Magnetic moments of LaNi6Sn6 (P6/mmm)

The starting structure is that of TmMn6Sn6 (P6/mmm), with Mn replaced by Ni, and Tm replaced by La.

Method
VASP relaxed the atoms and the lattice in PBE, with PBE PAW potentials (Ni_pv, Sn_d, La), a 520 eV cutoff, Gaussian smearing of 0.1 eV and 6×6×3 k-points along the computed cell's own vectors. The spins are collinear and spin–orbit coupling is left out, so no moment has an orbital part. An atom's moment is the part within a sphere round it, so the atoms' moments needn't add up to the cell's.

Computing times, on virtual CPUs of a shared Intel Xeon server
Method | k-points | Work | Runs | Total CPU time
PBE (VASP) | 6×6×3 | 1 cell of 13 atoms, relaxed | 5 | 21 h
A total includes any relaxation, mostly from another method's geometry, and further runs for band edges, spin states, other properties or references, whose cells and meshes can differ.

The PBE formation energy is against the pure elements, each relaxed by the same method, and has no fitted corrections. In a test on known compounds, such values lay typically 0.05 eV per atom from measured enthalpies, and over 0.18 in one case of ten. It doesn't show whether the crystal is stable against other compounds.

Results
Net spin moment of the 13-atom cell: PBE gives 0.00 μB
Formation energy: PBE gives −0.260 eV/atom
Volume: PBE gives 17.57 Å³ per atom

In PBE the state given has no atom with a moment of 0.1 μB or more, and no gap or one of under 0.1 eV. Its spins started with sizes of 1.5 μB on Ni. The crystal was first relaxed from a start with parallel spins, and two other patterns of signs were then tried at that geometry. Both ended with much the same moments as the first. An order that wasn't tried may lie lower. The relaxation kept the symmetry of the atoms and their starting spins. Any distortions of under 0.02 Å were then averaged out.

Structure
The crystal is hexagonal (P6/mmm). Its 13-atom cell in JSON:
{"lattice_angstrom": [[5.4959, 0.0, 0.0], [-2.7479, 4.7596, 0.0], [0.0, 0.0, 8.7317]], "species": ["Ni", "Ni", "Ni", "Ni", "Ni", "Ni", "Sn", "Sn", "Sn", "Sn", "Sn", "Sn", "La"], "fractional": [[0.0, 0.5, 0.7514], [0.5, 0.0, 0.2486], [0.5, 0.5, 0.2486], [0.0, 0.5, 0.2486], [0.5, 0.0, 0.7514], [0.5, 0.5, 0.7514], [0.6667, 0.3333, 0.5], [0.0, 0.0, 0.3405], [0.0, 0.0, 0.6595], [0.3333, 0.6667, 0.0], [0.6667, 0.3333, 0.0], [0.3333, 0.6667, 0.5], [0.0, 0.0, 0.0]]}

Spin moments in μB, in the same order of atoms:
PBE: 0.00 0.00 0.00 0.00 0.00 0.00 0.00 0.00 0.00 0.00 0.00 0.00 0.00